Trigonal BaCaHg2Al2 from first principles

This crystal was derived from BaMgAu2Al2 (P-3m1) by replacing Au by Hg, then replacing Mg by Ca.

The geometry is from r2SCAN (our DFT code, 500 eV cutoff) under symmetry constraints. Values from the hybrid HSE06 (our DFT code), PBEsol (our DFT code) and the machine-learned potential SevenNet-l3i5 follow a separate relaxation.

Computing times, on virtual CPUs of a shared AMD EPYC server
Method | k-points | One run
r2SCAN (our DFT code) | 10×10×5 | 65 s on 1 CPU
r2SCAN (VASP) | 10×10×5 | not given
PBEsol (our DFT code) | 10×10×5 | 39 s on 1 CPU
SCAN (VASP) | 10×10×5 | not given
HSE06 (our DFT code) | 8×8×4 | 56 s on 4 CPUs
SevenNet-l3i5 | n/a | under 1 s on 1 CPU
One run is the wall time to compute the 6-atom cell from scratch, at fixed geometry with those k-points, plus any analysis of its bands, orbitals and charges, which differs between methods.

HSE06 tends to make a metal's bands too wide and its moments too large, so a GGA is often nearer to measurement. The density of states is a broadened average over interpolated bands, and can be 20% or more from the value at the Fermi level itself.

Property | r2SCAN | HSE06 | PBEsol | SevenNet-l3i5
Formation energy (eV/atom) | −0.456 | −0.428 | −0.447 | −0.371
Volume per atom (Å³) | 26.92 | 27.14 | 26.02 | 28.19
Bulk modulus (GPa) | n/a | 44 | 47 | 38
Density of states at E_F (states/eV per atom) | 0.37 | 0.31 | 0.41 | n/a
Shear modulus (GPa) | n/a | 32 | 32 | 14
Debye temperature from elasticity (K) | n/a | 244 | 244 | 167
Highest phonon at Γ (cm⁻¹) | 253 | 250 | 256 | 191

It has no band gap in r2SCAN. It has none in HSE06 either.

At 0 K, r2SCAN finds no imaginary vibration at the zone centre.

data_BaCaHg2Al2
_symmetry_space_group_name_H-M 'P-3m1'
_symmetry_Int_Tables_number 164
_cell_length_a 4.777
_cell_length_b 4.777
_cell_length_c 8.173
_cell_angle_alpha 90
_cell_angle_beta 90
_cell_angle_gamma 120
loop_
_atom_site_label
_atom_site_fract_x
_atom_site_fract_y
_atom_site_fract_z
Ca1 0 0 0.5
Al1 0.6667 0.3333 0.304
Ba1 0 0 0
Hg1 0.3333 0.6667 0.3023